Relaxed structures: Pt13Ag3

In Pt13Ag3, one Pt atom in 26 (next to 2 Ag and 10 Pt) was replaced by Ni, Ir or Au. All runs used one cell of 32 atoms, in which the atoms and the lattice relaxed.

Pt13Ag3 (P-6m2), relaxed in PBEsol:
{"group": "P-6m2", "cell": {"a": 5.535, "c": 9.211}, "sites": [["Ag", "1b", 0, 0, 0.5], ["Ag", "2h", "1/3", "2/3", 0.2514], ["Pt", "1e", "2/3", "1/3", 0], ["Pt", "3j", 0.1644, 0.3288, 0], ["Pt", "3k", 0.5027, 0.0055, 0.5], ["Pt", "6n", 0.3344, 0.1672, 0.2494]]}

Ni substituting for Pt (next to 2 Ag and 10 Pt) in Pt13Ag3 (P-6m2), 1 in 26, spin-polarized, relaxed in PBEsol:
{"group": "Amm2", "cell": {"a": 18.346, "b": 5.52, "c": 9.579}, "sites": [["Ag", "4c", 0.1225, 0, 0.3343], ["Ag", "4c", 0.2485, 0, 0.6673], ["Ag", "4c", 0.3736, 0, 0.334], ["Ni", "2a", 0, 0, 0.5031], ["Pt", "2a", 0, 0, 0.9962], ["Pt", "2b", 0.5, 0, 0.0003], ["Pt", "2b", 0.5, 0, 0.5031], ["Pt", "4c", 0.1235, 0, 0.8329], ["Pt", "4c", 0.2488, 0, 0.1654], ["Pt", "4c", 0.3744, 0, 0.8345], ["Pt", "4d", 0, 0.2446, 0.7449], ["Pt", "4e", 0.5, 0.2471, 0.7495], ["Pt", "8f", 0.1219, 0.2493, 0.582], ["Pt", "8f", 0.2483, 0.2464, 0.9191], ["Pt", "8f", 0.3746, 0.2493, 0.0836]]}

Ni substituting for Pt (next to 2 Ag and 10 Pt) in Pt13Ag3 (P-6m2), 1 in 26, spin-polarized, relaxed in r2SCAN (doubtful):
{"group": "Amm2", "cell": {"a": 18.501, "b": 5.554, "c": 9.647}, "sites": [["Ag", "4c", 0.123, 0, 0.3323], ["Ag", "4c", 0.2482, 0, 0.6677], ["Ag", "4c", 0.3737, 0, 0.3345], ["Ni", "2a", 0, 0, 0.5046], ["Pt", "2a", 0, 0, 0.9951], ["Pt", "2b", 0.5, 0, 0.0006], ["Pt", "2b", 0.5, 0, 0.5043], ["Pt", "4c", 0.1233, 0, 0.8317], ["Pt", "4c", 0.2497, 0, 0.1668], ["Pt", "4c", 0.3743, 0, 0.8349], ["Pt", "4d", 0, 0.2443, 0.7446], ["Pt", "4e", 0.5, 0.2467, 0.7499], ["Pt", "8f", 0.1212, 0.2494, 0.5803], ["Pt", "8f", 0.2482, 0.2453, 0.9201], ["Pt", "8f", 0.3748, 0.2493, 0.0838]]}

Ir substituting for Pt (next to 2 Ag and 10 Pt) in Pt13Ag3 (P-6m2), 1 in 26, relaxed in PBEsol:
{"group": "Amm2", "cell": {"a": 18.4, "b": 5.528, "c": 9.589}, "sites": [["Ag", "4c", 0.1255, 0, 0.3323], ["Ag", "4c", 0.2495, 0, 0.6664], ["Ag", "4c", 0.374, 0, 0.3321], ["Ir", "2a", 0, 0, 0.5072], ["Pt", "2a", 0, 0, 0.0038], ["Pt", "2b", 0.5, 0, 0.5009], ["Pt", "2b", 0.5, 0, 0.9986], ["Pt", "4c", 0.1249, 0, 0.8341], ["Pt", "4c", 0.249, 0, 0.1646], ["Pt", "4c", 0.375, 0, 0.8328], ["Pt", "4d", 0, 0.2472, 0.7534], ["Pt", "4e", 0.5, 0.2468, 0.7475], ["Pt", "8f", 0.123, 0.2485, 0.5822], ["Pt", "8f", 0.2496, 0.2458, 0.9184], ["Pt", "8f", 0.3751, 0.2492, 0.0819]]}

Ir substituting for Pt (next to 2 Ag and 10 Pt) in Pt13Ag3 (P-6m2), 1 in 26, relaxed in r2SCAN:
{"group": "Amm2", "cell": {"a": 18.562, "b": 5.559, "c": 9.644}, "sites": [["Ag", "4c", 0.1256, 0, 0.3323], ["Ag", "4c", 0.2494, 0, 0.6662], ["Ag", "4c", 0.3739, 0, 0.3314], ["Ir", "2a", 0, 0, 0.51], ["Pt", "2a", 0, 0, 0.0059], ["Pt", "2b", 0.5, 0, 0.5004], ["Pt", "2b", 0.5, 0, 0.9978], ["Pt", "4c", 0.1249, 0, 0.8346], ["Pt", "4c", 0.2489, 0, 0.1641], ["Pt", "4c", 0.375, 0, 0.8323], ["Pt", "4d", 0, 0.2467, 0.7555], ["Pt", "4e", 0.5, 0.2464, 0.7466], ["Pt", "8f", 0.1226, 0.2483, 0.5822], ["Pt", "8f", 0.2496, 0.2451, 0.9183], ["Pt", "8f", 0.375, 0.2491, 0.0811]]}

Au substituting for Pt (next to 2 Ag and 10 Pt) in Pt13Ag3 (P-6m2), 1 in 26, relaxed in PBEsol:
{"group": "Amm2", "cell": {"a": 18.428, "b": 5.54, "c": 9.613}, "sites": [["Ag", "4c", 0.1264, 0, 0.3329], ["Ag", "4c", 0.2502, 0, 0.6684], ["Ag", "4c", 0.3747, 0, 0.3352], ["Au", "2a", 0, 0, 0.4914], ["Pt", "2a", 0, 0, 0.9944], ["Pt", "2b", 0.5, 0, 0.0012], ["Pt", "2b", 0.5, 0, 0.5043], ["Pt", "4c", 0.1242, 0, 0.833], ["Pt", "4c", 0.2517, 0, 0.1656], ["Pt", "4c", 0.3755, 0, 0.8355], ["Pt", "4d", 0, 0.2447, 0.7414], ["Pt", "4e", 0.5, 0.2468, 0.7503], ["Pt", "8f", 0.1258, 0.2475, 0.0833], ["Pt", "8f", 0.2504, 0.2458, 0.9197], ["Pt", "8f", 0.3757, 0.2495, 0.0847]]}

Au substituting for Pt (next to 2 Ag and 10 Pt) in Pt13Ag3 (P-6m2), 1 in 26, relaxed in r2SCAN:
{"group": "Amm2", "cell": {"a": 18.599, "b": 5.57, "c": 9.671}, "sites": [["Ag", "4c", 0.1267, 0, 0.3322], ["Ag", "4c", 0.2502, 0, 0.6692], ["Ag", "4c", 0.3747, 0, 0.3361], ["Au", "2a", 0, 0, 0.4881], ["Pt", "2a", 0, 0, 0.9919], ["Pt", "2b", 0.5, 0, 0.0019], ["Pt", "2b", 0.5, 0, 0.5055], ["Pt", "4c", 0.1241, 0, 0.8325], ["Pt", "4c", 0.2521, 0, 0.166], ["Pt", "4c", 0.3755, 0, 0.8364], ["Pt", "4d", 0, 0.2439, 0.7383], ["Pt", "4e", 0.5, 0.2462, 0.751], ["Pt", "8f", 0.1259, 0.2474, 0.0828], ["Pt", "8f", 0.2504, 0.2453, 0.9207], ["Pt", "8f", 0.3758, 0.2494, 0.0855]]}
